Computed properties of ScTiNi (P-62m)

The starting structure is a calculated one from the Alexandria database (agm005671275).

How was it computed?
We optimised the atoms and lattice with plane-wave r2SCAN in our DFT code, keeping the symmetry. We then ran the hybrid HSE06 (our DFT code) on the result. For comparison we relaxed it with PBEsol (our DFT code) and the machine-learned potential PET-OMat-S.

Computing times, on virtual CPUs of a shared AMD EPYC server
Method | k-points | One run
r2SCAN (our DFT code) | 6×6×8 | 2.4 min on 1 CPU
r2SCAN (VASP) | 6×6×8 | not given
PBEsol (our DFT code) | 6×6×8 | 57 s on 1 CPU
r2SCAN+rVV10 (our DFT code) | 6×6×8 | 72 s on 1 CPU
HSE06 (our DFT code) | 6×6×8 | 2.5 min on 8 CPUs
PET-OMat-S | n/a | under 1 s on 1 CPU
PBEsol+DMFT (w2dynamics) | 8×6×6 | not given
One run is the wall time to compute the 9-atom cell from scratch, at fixed geometry with those k-points, plus any analysis of its bands, orbitals and charges, which differs between methods. DMFT's k-points and times are for primitive cells, which can have fewer atoms, and one run covers its bands and all the iterations of its loop.

The properties listed below are for a state with no moment on Ni. HSE06 tends to make a metal's bands too wide and its moments too large, so a GGA is often nearer to measurement. The density of states is a broadened average over interpolated bands, and can be 20% or more from the value at the Fermi level itself.

Where are the atoms?
The crystal is hexagonal, P-62m (No. 189), with a = 6.308 Å, c = 4.376 Å. Its sites are Sc 3f (0, 0.5890, 0); Ti 3g (0, 0.2608, 1/2); Ni 1a (0, 0, 0), 2d (1/3, 2/3, 1/2).

What is known of its stability?
At 0 K, PET-OMat-S finds no imaginary vibration in a supercell of 72 atoms.

What does the calculation predict?
Property | r2SCAN | HSE06 | PBEsol | PET-OMat-S
Formation energy (eV/atom) | −0.337 | n/a | −0.332 | −0.320
Volume per atom (Å³) | 16.76 | n/a | 16.32 | 16.92
Bulk modulus (GPa) | n/a | n/a | n/a | 103
Density of states at E_F (states/eV per atom) | 0.62 | 0.45 | 0.74 | n/a

It has no band gap in r2SCAN. It has none in HSE06 either. Dynamical mean-field theory (PBEsol+DMFT in w2dynamics; U = 8.5 eV and J = 0.93 eV on Ni d; U = 3.7 eV and J = 0.57 eV on Ti d) describes the paramagnet at 600 K. Such results depend on U and J. The paramagnet is a Fermi liquid. It has a mass enhancement of 1.2 and no large unscreened d moment.